Orthorhombic Cu8GaSi2 from first principles

Cu8GaSi2 was modelled from Ni8GaGe2 (Immm) by replacing Ni by Cu, then replacing Ge by Si.

Method
The geometry is from r2SCAN (our DFT code, 500 eV cutoff) under symmetry constraints. Values from the hybrid HSE06 (our DFT code) and the machine-learned potential MACE-MPA-0 follow a separate relaxation.

Computing times, on virtual CPUs of a shared AMD EPYC server
Method | k-points | One run
r2SCAN (our DFT code) | 8×8×8 | 2 min on 1 CPU
r2SCAN (VASP) | 8×8×8 | not given
OFR2 (VASP) | 8×8×8 | not given
r2SCAN (our DFT code, second run) | 8×8×8 | 2.6 min on 4 CPUs
HSE06 (our DFT code) | 8×8×8 | 52 s on 16 CPUs
MACE-MPA-0 | n/a | under 1 s on 1 CPU
One run is the wall time to compute the 11-atom cell from scratch, at fixed geometry with those k-points, plus any analysis of its bands, orbitals and charges, which differs between methods.

HSE06 tends to make a metal's bands too wide and its moments too large, so a GGA is often nearer to measurement. The density of states is a broadened average over interpolated bands, and can be 20% or more from the value at the Fermi level itself. The k-mesh alone can make changes of about 3% in the density of states, so its trend here is hardly resolved.

Structure
The crystal is orthorhombic (Immm). Its primitive cell in POSCAR format:
Cu8GaSi2
1.0
-3.8361 0 0
0 6.2033 0
1.918 -3.1016 -5.6799
Cu Ga Si
8 1 2
Direct
0 0.2912 0
0 0.7088 0
0.8387 0.8387 0.6773
0.1613 0.1613 0.3227
0.6575 0.8806 0.315
0.3425 0.1194 0.685
0.6575 0.4344 0.315
0.3425 0.5656 0.685
0.5 0 0
0.1804 0.6804 0.3609
0.8196 0.3196 0.6391

Stability
At 0 K, MACE-MPA-0 finds no imaginary vibration in a supercell of 22 atoms.

Properties
Method | Formation energy (eV/atom) | Volume per atom (Å³) | Bulk modulus (GPa) | Density of states within 0.4 eV of E_F (states/eV per atom)
r2SCAN | −0.050 | 12.29 | n/a | 0.26
HSE06 | −0.057 | 12.67 | n/a | 0.22
MACE-MPA-0 | −0.051 | 12.75 | 124 | n/a

It has no band gap in r2SCAN. It has none in HSE06 either.